Computed properties of CsSnH (Ama2)

This crystal was built from KSnH (Ama2) by replacing K by Cs.

Our DFT code relaxed the cell in PBEsol, with our DFT code's soft PAW datasets, plane waves to 420 eV, Gaussian smearing of 0.1 eV. A copy was also relaxed with the hybrid HSE06 (our DFT code), the machine-learned potential PET-OMAD-S and r2SCAN (our DFT code).

Computing times, on virtual CPUs of a shared AMD EPYC server
Method | k-points | One run
PBEsol (our DFT code) | 5×5×5 | 31 s on 1 CPU
r2SCAN (our DFT code) | 5×5×5 | 22 s on 1 CPU
r2SCAN0 (VASP) | 3×3×3 | not given
HSE06 (our DFT code) | 5×5×5 | 68 s on 2 CPUs
PET-OMAD-S | n/a | under 1 s on 1 CPU
One run is the wall time to compute the 6-atom cell from scratch, at fixed geometry with those k-points, plus any analysis of its bands, orbitals and charges, which differs between methods.

The crystal is orthorhombic (Ama2). Its primitive cell in extended XYZ format, in Å:
6
Lattice="0 4.7942 0 7.0428 0 -2.8885 -7.0428 0 -2.8885" pbc="T T T"
H -0.947 3.596 -4.656
H 0.947 1.199 -4.656
Cs -5.032 3.596 -2.913
Cs 5.032 1.199 -2.913
Sn -0.915 3.596 -2.85
Sn 0.915 1.199 -2.85

Cs has 3 H at 2.86 to 3.17 Å.

Property | PBEsol | HSE06 | PET-OMAD-S | r2SCAN
Band gap (eV) | 0.59 | 1.08 | n/a | 0.85
Formation energy (eV/atom) | −0.233 | −0.204 | −0.253 | −0.271
Volume per atom (Å³) | 32.51 | 34.64 | 32.31 | 34.45
Bulk modulus (GPa) | 13 | 12 | 11 | 13
Harmonic-mean electron mass (m_e) | 0.359 | 0.256 | n/a | 0.308
Harmonic-mean hole mass (m_e) | 1.52 | 1.93 | n/a | 1.93

In PBEsol the gap is indirect; the valence edge is mainly Sn p. r2SCAN0 typically makes a semiconductor's gap 0.7 eV too wide. The hybrid r2SCAN0 in the program VASP disagrees on the band gap, giving 1.87 eV. Local-orbital BLYP in the program SIESTA disagrees on the volume per atom, giving 38.16 Å³.

At 0 K, PBEsol finds no imaginary vibration at the zone centre, though local-orbital BLYP in the program SIESTA finds a vibration that is very soft or unstable.